LuInSe2 (Cm)

This crystal was derived from ScInSe2 (R3m) by replacing Sc by Al, then replacing Al by Lu.

Method
We optimised the atoms and lattice with plane-wave r2SCAN in our DFT code, keeping the symmetry. For comparison we relaxed it with the hybrid HSE06 (our DFT code) and PBEsol (our DFT code).

Computing times, on virtual CPUs of a shared AMD EPYC server
Method | k-points | One run
r2SCAN (our DFT code) | 12×12×12 | 3.2 min on 2 CPUs
r2SCAN (VASP) | 12×12×12 | not given
PBEsol (our DFT code) | 12×12×12 | 4 min on 1 CPU
r2SCAN+SOC (our DFT code) | 12×12×12 | 3 min on 6 CPUs
HSE06 (our DFT code) | 11×11×11 | 96 s on 16 CPUs
r2SCAN0 (VASP) | 4×4×4 | not given
One run is the wall time to compute the 4-atom cell from scratch, at fixed geometry with those k-points, plus any analysis of its bands, orbitals and charges, which differs between methods. Semilocal runs correct the energies, forces and stresses of r2SCAN0 (VASP) for a coarse k-mesh, and a single run's time leaves them out.

To within 0.02 Å, the relaxed crystal has the higher symmetry R3m. In a test of crystals so near a higher symmetry, about one in twenty had stopped over 1 meV per atom short of its minimum.

Properties
Property | Method and value
Band gap (eV) | r2SCAN gives 0.76, HSE06 gives 1.07, PBEsol gives 0.17
Formation energy (eV/atom) | r2SCAN gives −1.432, HSE06 gives −1.403, PBEsol gives −1.214
Volume per atom (Å³) | r2SCAN gives 27.59, HSE06 gives 27.93, PBEsol gives 26.27
Bulk modulus (GPa) | PBEsol gives 43
Harmonic-mean hole mass (m_e) | r2SCAN gives 0.24, HSE06 gives 0.22
Shear modulus (GPa) | PBEsol gives 24

In r2SCAN the gap is indirect; the valence edge is mainly Se p and In s; the conduction edge is mainly Lu d and In p. r2SCAN0 typically makes a semiconductor's gap 0.7 eV too wide. The hybrid r2SCAN0 in the program VASP disagrees on the band gap, giving 1.87 eV.

Stability
At 0 K, r2SCAN finds no imaginary vibration at the zone centre.

Structure
The crystal is monoclinic (Cm). Its primitive cell in fractional coordinates:
a, b, c = 4.031, 4.031, 8.181 Å; α, β, γ = 104.26°, 75.74°, 120°
Lu 0.0001 0 0.9998
Se 0.4002 0.5999 0.7995
Se 0.5991 0.401 0.2028
In 0.1691 0.8306 0.4924

Lu has 6 Se at 2.81 to 2.82 Å; In has 6 Se at 3.25 to 3.35 Å.